Relaxed structures: Ga2Te2BrI

One point defect at a time was put into Ga2Te2BrI: Br vacancy; He interstitial. The perfect cell has 36 atoms. Its lattice was held, and the atoms relaxed.

A neutral Br vacancy in Ga2Te2BrI (Cm), 36-atom cell, spin-polarized, relaxed in r2SCAN+D3(BJ):
35
Lattice="5.4329 6.1865 5.6484 -5.4329 6.1865 -5.6484 -9.8097 -6.1865 8.0747" pbc="T T T"
Br -6.223 2.116 -0.543
Te -2.717 4.129 -0.465
Te -2.717 8.244 -0.465
Ga -0.071 4.129 0.01
Ga -0.071 8.244 0.01
Te -10.344 2.061 0.743
Ga -7.707 2.072 1.244
Ga -2.513 2.059 1.192
Ga -2.489 6.186 1.21
Ga -2.513 10.314 1.192
Te 0.117 2.053 1.666
Te 0.132 6.186 1.689
Te 0.117 10.32 1.666
Ga -10.129 0 2.408
Ga -10.133 4.139 2.401
Te -7.5 0 2.892
Te -7.527 4.119 2.908
I -4.074 6.186 3.148
I -3.986 -2.044 3.223
I -3.986 2.044 3.223
I -11.656 0 4.401
Br -0.791 4.071 5.105
Te 2.705 6.186 5.169
Ga 5.352 6.186 5.628
Br -8.439 -2.077 6.287
Br -8.439 2.076 6.287
Br -8.419 6.186 6.277
Te -5.051 0 6.412
Te -4.911 4.125 6.391
Ga -2.295 0 6.748
Ga -2.274 4.115 6.892
Ga -4.701 2.047 8.049
Te -2.094 2.068 8.556
I -6.224 -2.068 10.052
I -6.224 2.068 10.052

A neutral Br vacancy in Ga2Te2BrI (Cm), 36-atom cell, spin-polarized, relaxed in rVV10:
35
Lattice="5.3878 6.3152 5.5581 -5.3878 6.3152 -5.5581 -9.7755 -6.3152 7.991" pbc="T T T"
Br -6.132 2.128 -0.64
Te -2.789 4.216 -0.451
Te -2.789 8.415 -0.451
Ga -0.072 4.213 -0.043
Ga -0.072 8.417 -0.043
Te -10.358 2.104 0.755
Ga -7.654 2.104 1.201
Ga -2.517 2.098 1.221
Ga -2.487 6.315 1.249
Ga -2.517 10.532 1.221
Te 0.175 2.095 1.643
Te 0.175 10.536 1.643
Te 0.201 6.315 1.658
Ga -10.089 0 2.445
Ga -10.075 4.229 2.433
Te -7.398 0 2.886
Te -7.406 4.209 2.861
I -3.971 -2.067 3.342
I -3.971 2.067 3.342
I -4.062 6.315 3.27
I -11.63 0 4.503
Br -0.744 4.187 4.918
Te 2.6 6.315 5.08
Ga 5.313 6.315 5.483
Br -8.386 -2.153 6.088
Br -8.386 2.153 6.088
Br -8.337 6.315 6.09
Te -4.971 4.211 6.313
Te -5.195 0 6.364
Ga -2.33 0 6.502
Ga -2.266 4.211 6.76
Ga -4.687 2.086 7.991
Te -2.018 2.106 8.42
I -6.231 -2.114 10.06
I -6.231 2.114 10.06

A neutral He interstitial in Ga2Te2BrI (Cm), 36-atom cell, relaxed in r2SCAN+D3(BJ):
37
Lattice="5.4329 6.1865 5.6484 -5.4329 6.1865 -5.6484 -9.8097 -6.1865 8.0747" pbc="T T T"
Br -6.182 2.062 -0.55
Te -2.755 4.132 -0.476
Br -6.221 6.196 -0.548
Te -2.726 8.249 -0.479
Ga -0.113 4.134 -0.016
Ga -0.083 8.249 0.003
Te -10.262 2.062 0.734
Ga -7.637 2.062 1.246
Ga -2.55 2.062 1.18
Ga -2.524 6.191 1.194
Ga -2.524 10.307 1.194
Te 0.072 2.062 1.658
Te 0.102 6.183 1.673
Te 0.102 10.315 1.673
He -12.763 2.062 2.299
Ga -10.102 0.005 2.423
Ga -10.102 4.119 2.423
Te -7.478 -0.005 2.915
Te -7.478 4.129 2.915
I -4.029 -2.064 3.199
I -4.036 2.062 3.2
I -4.029 6.189 3.199
I -11.637 -0.016 4.409
Br -0.788 4.115 5.1
Te 2.677 6.179 5.172
Ga 5.32 6.176 5.633
Br -8.481 -1.985 6.251
Br -8.411 2.062 6.303
Br -8.481 6.11 6.251
Te -4.892 0 6.41
Te -4.892 4.124 6.41
Ga -2.252 0.006 6.89
Ga -2.252 4.119 6.89
Ga -4.696 2.062 8.079
Te -2.069 2.062 8.572
I -6.204 -2.046 10.057
I -6.242 2.062 10.054

A neutral He interstitial in Ga2Te2BrI (Cm), 36-atom cell, relaxed in rVV10:
37
Lattice="5.3878 6.3152 5.5581 -5.3878 6.3152 -5.5581 -9.7755 -6.3152 7.991" pbc="T T T"
Br -6.102 2.105 -0.651
Br -6.143 6.324 -0.647
Te -2.805 4.219 -0.475
Te -2.78 8.42 -0.48
Ga -0.1 4.214 -0.044
Ga -0.071 8.42 -0.045
Te -10.266 2.105 0.722
Ga -7.583 2.105 1.204
Ga -2.567 2.105 1.205
Ga -2.521 6.321 1.218
Ga -2.521 10.519 1.218
Te 0.103 2.105 1.676
Te 0.162 6.315 1.66
Te 0.162 10.525 1.66
He -12.702 2.105 2.322
Ga -10.067 0.008 2.445
Ga -10.067 4.202 2.445
Te -7.385 -0.007 2.9
Te -7.385 4.217 2.9
I -4.04 -2.104 3.287
I -4.059 2.105 3.293
I -4.04 6.314 3.287
I -11.62 -0.012 4.493
Br -0.755 4.201 4.911
Te 2.582 6.306 5.083
Ga 5.288 6.312 5.515
Br -8.386 -2.044 6.095
Br -8.331 2.105 6.118
Br -8.386 6.254 6.095
Te -4.96 0.001 6.324
Te -4.96 4.209 6.324
Ga -2.255 0.006 6.753
Ga -2.255 4.204 6.753
Ga -4.704 2.105 8.017
Te -2.019 2.105 8.466
I -6.232 -2.093 10.051
I -6.256 2.105 10.063
